Orthorhombic Nb4W3Al from first principles

Nb4W3Al was built from Ta4W3Al (Pmmm) by replacing Ta by Nb.

The geometry is from r2SCAN (500 eV cutoff) under symmetry constraints. Values from the hybrid HSE06 and PBEsol follow a separate relaxation.

Computing times, on virtual CPUs of a shared AMD EPYC server
Method | k-points | One run
r2SCAN | 11×8×4 | 61 s on 1 CPU
PBEsol | 11×8×4 | 44 s on 1 CPU
r2SCAN+SOC | 11×8×4 | 62 s on 2 CPUs
HSE06 | 9×7×3 | 35 s on 4 CPUs
One run is the wall time to compute the 8-atom cell from scratch, at fixed geometry with those k-points, plus any analysis of its bands, orbitals and charges, which differs between methods.

The resistivity is only the part that phonons cause in a perfect, ordered crystal, by the Boltzmann equation with harmonic phonons and no thermal expansion. In tests, half of 74 compounds measured 1.1 to 2 times r2SCAN's value, or 1.2 to 2.1 times PBEsol's, in part from their defects. A quarter measured more, carbides often several times as much, and a few about a third less than was computed. Spin-orbit coupling is left out, and can matter with W: in tests with Ta, W, Re, Ir and Pt, leaving it out put the resistivity 4 to 36% low. The mean over directions is the inverse of the mean conductivity, and is near a polycrystal's value. HSE06 tends to make a metal's bands too wide and its moments too large, so a GGA is often nearer to measurement.

The crystal is orthorhombic (Pmmm). Its primitive cell in extended XYZ format, in Å:
8
Lattice="3.2767 0 0 0 4.5078 0 0 0 9.1221" pbc="T T T"
Al 1.638 2.254 4.561
Nb 0 0 0
Nb 0 0 4.561
Nb 0 2.254 2.251
Nb 0 2.254 6.871
W 1.638 2.254 0
W 1.638 0 2.345
W 1.638 0 6.778

At 0 K, r2SCAN finds no imaginary vibration in a supercell of 192 atoms.

Method | Formation energy (eV/atom) | Volume per atom (Å³) | Resistivity from phonons at 300 K (mean over directions), in μΩ cm | Bulk modulus (GPa)
r2SCAN | −0.102 | 16.84 | 17.7 | n/a
HSE06 | −0.120 | 16.70 | n/a | n/a
PBEsol | −0.086 | 16.50 | 17.7 | 221

It has no band gap in r2SCAN, and the states at the Fermi level are mainly Nb d and W d. It has none in HSE06 either.